Tl4SbAsBi2 (I-4)

This crystal was modelled from Ga2SbBi (I-42d) by replacing 50% of the Sb by As in an ordered pattern, then replacing Ga by Tl.

Method
Structure relaxed by r2SCAN in our DFT code. Relaxed separately: PBEsol (our DFT code), the machine-learned potential MACE-MPA-0 and N12 (VASP).

Computing times, on virtual CPUs of a shared AMD EPYC server
Method | k-points | One run
r2SCAN (our DFT code) | 8×8×8 | 4.3 min on 1 CPU
PBEsol (our DFT code) | 8×8×8 | 2.7 min on 1 CPU
N12 (VASP) | 8×8×8 | not given
r2SCAN+SOC (our DFT code) | 8×8×8 | 2.7 min on 8 CPUs
HSE06 (our DFT code) | 8×8×8 | 96 s on 16 CPUs
MACE-MPA-0 | n/a | under 1 s on 1 CPU
One run is the wall time to compute the 8-atom cell from scratch, at fixed geometry with those k-points, plus any analysis of its bands, orbitals and charges, which differs between methods.

N12 is a nonseparable gradient functional of the Minnesota family, fitted to molecules and solids. The density of states is a broadened average over interpolated bands, and can be 20% or more from the value at the Fermi level itself.

Structure
The crystal is tetragonal (I-4). Its primitive cell in fractional coordinates:
a, b, c = 8.179, 8.179, 8.179 Å; α, β, γ = 131.61°, 131.61°, 70.84°
Tl 0.6006 0.6322 0.4913
Tl 0.3678 0.8591 0.9684
Tl 0.1409 0.1093 0.5087
Tl 0.8907 0.3994 0.0316
As 0.25 0.75 0.5
Sb 0.5 0.5 0
Bi 0.75 0.25 0.5
Bi 0 0 0

Properties
Property | r2SCAN | PBEsol | MACE-MPA-0 | N12
Formation energy (eV/atom) | 0.128 | 0.206 | 0.165 | 0.226
Volume per atom (Å³) | 37.45 | 36.70 | 38.14 | 37.82
Bulk modulus (GPa) | n/a | n/a | 30 | n/a
Density of states at E_F (states/eV per atom) | 0.15 | 0.18 | n/a | 0.20
Highest phonon at Γ (cm⁻¹) | 165 | 167 | 145 | n/a

It has no band gap in r2SCAN. It has none in HSE06 either.

Stability
At 0 K, r2SCAN finds no imaginary vibration at the zone centre. In r2SCAN it is unstable against its elements.